Relaxed structures: V3Sn

The amount of Pb in V3Sn was varied, by putting it in place of one Sn atom in cells of 32 and 16 atoms. In each cell the atoms and the lattice relaxed.

Pb substituting for Sn in V3Sn (Pm-3n), 12.5% Pb, relaxed in PBE (VASP):
{"group": "Im-3", "cell": {"a": 9.942}, "sites": [["Pb", "2a", 0, 0, 0], ["Sn", "6b", 0, 0, 0.5], ["Sn", "8c", 0.25, 0.25, 0.25], ["V", "24g", 0, 0.2499, 0.3746], ["V", "24g", 0, 0.2535, 0.1259]]}

Pb substituting for Sn in V3Sn (Pm-3n), 25% Pb, relaxed in PBE (VASP):
{"group": "Fm-3", "cell": {"a": 9.958}, "sites": [["Pb", "4a", 0, 0, 0], ["Sn", "4b", 0, 0, 0.5], ["Sn", "8c", 0.25, 0.25, 0.25], ["V", "48h", 0, 0.1261, 0.2539]]}
